Relaxed structures: HfAs

One point defect at a time was put into HfAs: Hf interstitial; C interstitial. The perfect cell has 28 atoms. Its lattice was held, and the atoms relaxed.

A neutral Hf interstitial in HfAs (R3m), 28-atom cell, relaxed in r2SCAN:
{"group": "R3", "cell": {"a": 9.873, "c": 19.681}, "sites": [["As", "3a", 0, 0, 0.1126], ["As", "3a", 0, 0, 0.2932], ["As", "9b", 0.0375, 0.2326, 0.7945], ["As", "9b", 0.0518, 0.2689, 0.9576], ["As", "9b", 0.1465, 0.7173, 0.2926], ["As", "9b", 0.1482, 0.7167, 0.1265], ["Hf", "3a", 0, 0, 0.5384], ["Hf", "3a", 0, 0, 0.7129], ["Hf", "3a", 0, 0, 0.978], ["Hf", "9b", 0.0489, 0.2284, 0.2022], ["Hf", "9b", 0.0528, 0.2367, 0.3814], ["Hf", "9b", 0.1229, 0.7255, 0.7179], ["Hf", "9b", 0.1351, 0.7092, 0.5383]]}

A neutral Hf interstitial in HfAs (R3m), 28-atom cell, relaxed in PBEsol:
{"group": "R3", "cell": {"a": 9.779, "c": 19.576}, "sites": [["As", "3a", 0, 0, 0.2544], ["As", "3a", 0, 0, 0.4357], ["As", "9b", 0.0377, 0.2332, 0.9378], ["As", "9b", 0.0525, 0.2705, 0.0997], ["As", "9b", 0.1479, 0.717, 0.2691], ["As", "9b", 0.1482, 0.7188, 0.4345], ["Hf", "3a", 0, 0, 0.1197], ["Hf", "3a", 0, 0, 0.6806], ["Hf", "3a", 0, 0, 0.856], ["Hf", "9b", 0.0495, 0.2274, 0.3441], ["Hf", "9b", 0.0535, 0.2367, 0.5241], ["Hf", "9b", 0.1226, 0.7264, 0.8598], ["Hf", "9b", 0.1345, 0.7093, 0.6809]]}

A neutral C interstitial in HfAs (R3m), 28-atom cell, relaxed in r2SCAN:
29
Lattice="5.5974 1.0772 6.5602 -3.7316 4.3089 6.5602 -1.8658 -5.3861 6.5602" pbc="T T T"
As 1.896 -1.095 4.89
As -1.886 -1.036 4.884
As 0.042 2.133 4.917
Hf 0.012 -2.097 6.583
Hf 1.896 1.02 6.58
Hf -1.844 1.081 6.568
As -1.703 -3.327 8.059
As 0.019 0.022 8.138
As -1.857 3.225 8.12
As 3.748 0.046 8.176
Hf 3.728 2.363 9.627
Hf 0.064 -4.334 9.732
Hf -1.768 -1.142 9.721
Hf 1.871 -1.072 9.713
Hf -0.013 2.145 9.732
Hf -3.727 2.189 9.743
As 1.862 -3.186 11.51
As 0.05 0.022 11.514
As -3.742 0.057 11.476
As 1.838 3.199 11.481
Hf -1.889 -1.037 13.105
Hf 1.861 5.353 13.111
Hf 0.008 2.161 13.199
Hf 1.877 -1.066 13.337
As -0.148 -2.234 14.591
As -1.885 1.091 14.678
As 1.89 1.163 14.766
C 1.869 -0.686 15.61
Hf -0.087 -0.05 16.275

A neutral C interstitial in HfAs (R3m), 28-atom cell, relaxed in PBEsol:
29
Lattice="5.5442 1.067 6.5252 -3.6962 4.268 6.5252 -1.8481 -5.3349 6.5252" pbc="T T T"
As -1.872 -1.022 4.843
As 1.885 -1.085 4.863
As 0.043 2.109 4.896
Hf 0.008 -2.066 6.539
Hf 1.887 1.016 6.549
Hf -1.839 1.069 6.539
As -1.688 -3.285 8.021
As 0.021 0.03 8.092
As 3.718 0.044 8.141
As -1.839 3.199 8.082
Hf 3.694 2.336 9.576
Hf 0.051 -4.291 9.679
Hf -1.73 -1.131 9.672
Hf 1.85 -1.059 9.65
Hf -0.009 2.127 9.674
Hf -3.686 2.167 9.689
As 1.843 -3.148 11.438
As -3.711 0.046 11.397
As 0.055 0.025 11.445
As 1.816 3.168 11.417
Hf -1.872 -1.025 13.035
Hf 1.84 5.304 13.043
Hf 0.014 2.137 13.137
Hf 1.866 -1.057 13.247
As -0.141 -2.2 14.521
As -1.881 1.084 14.6
As 1.873 1.129 14.709
C 1.852 -0.713 15.552
Hf -0.106 -0.046 16.186
